Crystal record: LaAlTa2Se8 (C2)

LaAlTa2Se8 was modelled from LaAlTa2O8 (C2; itself made from LaNbO4 by substitution) by replacing O by Se.

r2SCAN: meta-GGA DFT (VASP), gave the structure
HSE06@PBE: hybrid DFT (GPAW), at the r2SCAN geometry
PBE: plane-wave DFT (VASP), relaxed for itself

Computing times, on virtual CPUs of a shared server
Method | k-points | One run
r2SCAN (VASP) | 4×4×5 | not given
r2SCAN (GPAW) | 4×4×5 | 35 min on 8 CPUs
PBE (VASP) | 4×4×5 | not given
mBJ (VASP) | 4×4×5 | not given
HSE06@PBE (GPAW) | 2×2×3 | 3.4 min on 4 CPUs
One run is the wall time to compute the 12-atom cell from scratch, at fixed geometry with those k-points, plus any analysis of its bands, orbitals and charges, which differs between methods.

The HSE06@PBE k-mesh misses a band edge, which was reached by a step of 0.16 eV along the r2SCAN bands.

Property | r2SCAN | HSE06@PBE | PBE
Band gap (eV) | 0.47 | 0.88 | 0.25
Formation energy (eV/atom) | −1.013 | n/a | −0.841
Volume per atom (Å³) | 26.43 | n/a | 26.78

In r2SCAN the gap is indirect; the valence edge is mainly Se p; the conduction edge is mainly Ta d. Local-orbital PBE in the program SIESTA has no result, as its relaxation didn't settle in 14 steps. The machine-learned potential SevenNet-0 has no result, as it relaxes the crystal to another structure.

data_LaAlTa2Se8
_symmetry_space_group_name_H-M 'C2'
_symmetry_Int_Tables_number 5
_cell_length_a 8.144
_cell_length_b 14.699
_cell_length_c 6.298
_cell_angle_alpha 90
_cell_angle_beta 122.7
_cell_angle_gamma 90
loop_
_atom_site_label
_atom_site_fract_x
_atom_site_fract_y
_atom_site_fract_z
Se1 0.2697 0.4443 0.5282
Se2 0.2628 0.5357 0.0204
Se3 0.346 0.2856 0.0827
Se4 0.1798 0.1896 0.4336
Al1 0 0.7245 0.5
La1 0 0.3719 0
Ta1 0 0.9283 0
Ta2 0 0.065 0.5